Relaxed structures: Li5AgCl6

In Li5AgCl6, one Cl atom in 24 (site 2 of 3) was replaced by S or Se. All runs used one cell of 48 atoms, in which the atoms and the lattice relaxed.

S substituting for Cl (site 2 of 3) in Li5AgCl6 (P-3m1), 1 in 24, spin-polarized, relaxed in PBEsol (VASP):
{"group": "P3m1", "cell": {"a": 7.269, "c": 17.797}, "sites": [["Ag", "1a", 0, 0, 0.5017], ["Ag", "3d", 0.5031, 0.0062, 0.502], ["Cl", "1a", 0, 0, 0.2436], ["Cl", "1b", "1/3", "2/3", 0.0801], ["Cl", "1b", "1/3", "2/3", 0.595], ["Cl", "1c", "2/3", "1/3", 0.4043], ["Cl", "1c", "2/3", "1/3", 0.9181], ["Cl", "3d", 0.0002, 0.5001, 0.2435], ["Cl", "3d", 0.0003, 0.5001, 0.7571], ["Cl", "3d", 0.1659, 0.3318, 0.918], ["Cl", "3d", 0.1674, 0.3349, 0.4057], ["Cl", "3d", 0.3324, 0.1662, 0.5971], ["Cl", "3d", 0.3333, 0.1666, 0.0809], ["Li", "1a", 0, 0, 0.9982], ["Li", "1b", "1/3", "2/3", 0.324], ["Li", "1b", "1/3", "2/3", 0.8391], ["Li", "1c", "2/3", "1/3", 0.1611], ["Li", "1c", "2/3", "1/3", 0.6788], ["Li", "3d", 0.1671, 0.3341, 0.1604], ["Li", "3d", 0.1689, 0.3378, 0.6825], ["Li", "3d", 0.3314, 0.1657, 0.3232], ["Li", "3d", 0.3319, 0.166, 0.833], ["Li", "3d", 0.5012, 0.0025, 0.9976], ["S", "1a", 0, 0, 0.7531]]}

Se substituting for Cl (site 2 of 3) in Li5AgCl6 (P-3m1), 1 in 24, spin-polarized, relaxed in PBEsol (VASP):
{"group": "P3m1", "cell": {"a": 7.244, "c": 18.052}, "sites": [["Ag", "1a", 0, 0, 0.5007], ["Ag", "3d", 0.5046, 0.0092, 0.4983], ["Cl", "1a", 0, 0, 0.2432], ["Cl", "1b", "1/3", "2/3", 0.0825], ["Cl", "1b", "1/3", "2/3", 0.5936], ["Cl", "1c", "2/3", "1/3", 0.3991], ["Cl", "1c", "2/3", "1/3", 0.9204], ["Cl", "3d", 0.0005, 0.5002, 0.7574], ["Cl", "3d", 0.0009, 0.5004, 0.2428], ["Cl", "3d", 0.1671, 0.3341, 0.4043], ["Cl", "3d", 0.1679, 0.3359, 0.9214], ["Cl", "3d", 0.3334, 0.1667, 0.0819], ["Cl", "3d", 0.3369, 0.1684, 0.5942], ["Li", "1a", 0, 0, 0.9998], ["Li", "1b", "1/3", "2/3", 0.3236], ["Li", "1b", "1/3", "2/3", 0.8387], ["Li", "1c", "2/3", "1/3", 0.1622], ["Li", "1c", "2/3", "1/3", 0.679], ["Li", "3d", 0.0018, 0.5009, 0.0015], ["Li", "3d", 0.1669, 0.3338, 0.1618], ["Li", "3d", 0.172, 0.344, 0.6737], ["Li", "3d", 0.332, 0.166, 0.3225], ["Li", "3d", 0.3376, 0.1688, 0.8411], ["Se", "1a", 0, 0, 0.7545]]}
